Relaxed structures: La2NP

Biaxial strain was applied to La2NP in the (0001) plane. Positive strain is tensile. Indices refer to the conventional cell of the ordered crystal (R-3m). On the cubic axes of the simpler crystal in which N and P aren't told apart, (0001) is of the type {111}. The atoms and the rest of the lattice relaxed, so that the only stress is the imposed one.

La2NP (R-3m), -1.5% biaxial strain in the (0001) plane, relaxed in PBE (GPAW):
{"group": "R-3m", "cell": {"a": 3.926, "c": 20.162}, "sites": [["La", "6c", 0, 0, 0.2401], ["N", "3b", 0, 0, 0.5], ["P", "3a", 0, 0, 0]]}

La2NP (R-3m), -3% biaxial strain in the (0001) plane, relaxed in PBE (GPAW):
{"group": "R-3m", "cell": {"a": 3.867, "c": 20.4}, "sites": [["La", "6c", 0, 0, 0.24], ["N", "3b", 0, 0, 0.5], ["P", "3a", 0, 0, 0]]}

La2NP (R-3m), -4.5% biaxial strain in the (0001) plane, relaxed in PBE (GPAW):
{"group": "R-3m", "cell": {"a": 3.807, "c": 20.645}, "sites": [["La", "6c", 0, 0, 0.2398], ["N", "3b", 0, 0, 0.5], ["P", "3a", 0, 0, 0]]}

La2NP (R-3m), -4.5% biaxial strain in the (0001) plane, other dimensions held, relaxed in PBE (GPAW):
{"group": "R-3m", "cell": {"a": 3.807, "c": 19.929}, "sites": [["La", "6c", 0, 0, 0.2397], ["N", "3b", 0, 0, 0.5], ["P", "3a", 0, 0, 0]]}
